Tetragonal Hf2Si2PBr from first principles

This crystal was modelled from Hf2Si2PCl (P4mm; itself made from HfSiS by substitution) by replacing Cl by Br.

Our DFT code relaxed the cell in PBE, with our DFT code's soft PAW datasets, plane waves to 420 eV, Gaussian smearing of 0.1 eV. A copy was also relaxed with the machine-learned potential PET-OMAD-S and revPBE (VASP).

Computing times, on virtual CPUs of a shared Intel Xeon (Granite Rapids) server
Method | k-points | One run
PBE (our DFT code) | 10×10×5 | 76 s on 1 CPU
revPBE (VASP) | 10×10×5 | not given
r2SCAN+SOC (our DFT code) | 10×10×5 | 13 min on 1 CPU
HSE06+D3(BJ)-ATM (our DFT code) | 6×6×3 | 76 s on 4 CPUs
PET-OMAD-S | n/a | under 1 s on 1 CPU
One run is the wall time to compute the 6-atom cell from scratch, at fixed geometry with those k-points, plus any analysis of its bands, orbitals and charges, which differs between methods.

The density of states is a broadened average over interpolated bands, and can be 20% or more from the value at the Fermi level itself. The orbitals' densities at the program's own Fermi level add up to more than the PBE density of states. Two such values in three are over 10% too low, and some by half. The formation energy's elemental references include the Br2 molecule and orthorhombic P.

The crystal is tetragonal (P4mm). Its primitive cell in extended XYZ format, in Å:
6
Lattice="3.5769 0 0 0 3.5769 0 0 0 8.4835" pbc="T T T"
Si 0 1.788 0.017
Si 1.788 0 0.017
P 0 0 3.099
Br 1.788 1.788 5.232
Hf 0 0 6.424
Hf 1.788 1.788 2.178

Formation energy (eV/atom): PBE gives −0.713, PET-OMAD-S gives −0.833, revPBE gives −0.652
Volume per atom (Å³): PBE gives 18.09, PET-OMAD-S gives 17.19, revPBE gives 18.84
Bulk modulus (GPa): PBE gives 80, PET-OMAD-S gives 120
Density of states at E_F (states/eV per atom): PBE gives 0.15, revPBE gives 0.11
Shear modulus (GPa): PBE gives 56, PET-OMAD-S gives 83
Highest phonon at Γ (cm⁻¹): PBE gives 330, PET-OMAD-S gives 345

It has no band gap in PBE.

At 0 K, PBE finds no imaginary vibration at the zone centre.